Relaxed structures: Ba2SrInO

In Ba2SrInO, every O atom was replaced by C or N. Each began in the structure of Ba2SrInO, and the atoms and the lattice relaxed within its symmetry.

Ba2SrInC (P4/mmm), relaxed in PBEsol (our DFT code) (doubtful: two programs disagree under PBEsol):
{"group": "P4/mmm", "cell": {"a": 5.443, "c": 5.553}, "sites": [["Ba", "2e", 0, 0.5, 0.5], ["C", "1b", 0, 0, 0.5], ["In", "1c", 0.5, 0.5, 0], ["Sr", "1a", 0, 0, 0]]}

Ba2SrInC (P4/mmm), relaxed in MS-PBEl (VASP):
{"group": "P4/mmm", "cell": {"a": 5.57, "c": 5.716}, "sites": [["Ba", "2e", 0, 0.5, 0.5], ["C", "1b", 0, 0, 0.5], ["In", "1c", 0.5, 0.5, 0], ["Sr", "1a", 0, 0, 0]]}

Ba2SrInN (P4/mmm), relaxed in PBEsol (our DFT code) (doubtful: two programs disagree under PBEsol):
{"group": "P4/mmm", "cell": {"a": 5.521, "c": 5.165}, "sites": [["Ba", "2e", 0, 0.5, 0.5], ["In", "1c", 0.5, 0.5, 0], ["N", "1b", 0, 0, 0.5], ["Sr", "1a", 0, 0, 0]]}

Ba2SrInN (P4/mmm), relaxed in MS-PBEl (VASP):
{"group": "P4/mmm", "cell": {"a": 5.643, "c": 5.287}, "sites": [["Ba", "2e", 0, 0.5, 0.5], ["In", "1c", 0.5, 0.5, 0], ["N", "1b", 0, 0, 0.5], ["Sr", "1a", 0, 0, 0]]}

Ba2SrInC (P4/mmm), held on the lattice of Ba2SrInO, relaxed in r2SCAN (our DFT code) (doubtful: two programs disagree under PBEsol):
{"group": "P4/mmm", "cell": {"a": 5.572, "c": 5.106}, "sites": [["Ba", "2e", 0, 0.5, 0.5], ["C", "1b", 0, 0, 0.5], ["In", "1c", 0.5, 0.5, 0], ["Sr", "1a", 0, 0, 0]]}

Ba2SrInC (P4/mmm), held on the lattice of Ba2SrInO, relaxed in PBEsol (our DFT code) (doubtful: two programs disagree under PBEsol):
{"group": "P4/mmm", "cell": {"a": 5.474, "c": 5.056}, "sites": [["Ba", "2e", 0, 0.5, 0.5], ["C", "1b", 0, 0, 0.5], ["In", "1c", 0.5, 0.5, 0], ["Sr", "1a", 0, 0, 0]]}

Ba2SrInC (P4/mmm), held on the lattice of Ba2SrInO, relaxed in MS-PBEl (VASP):
{"group": "P4/mmm", "cell": {"a": 5.592, "c": 5.178}, "sites": [["Ba", "2e", 0, 0.5, 0.5], ["C", "1b", 0, 0, 0.5], ["In", "1c", 0.5, 0.5, 0], ["Sr", "1a", 0, 0, 0]]}
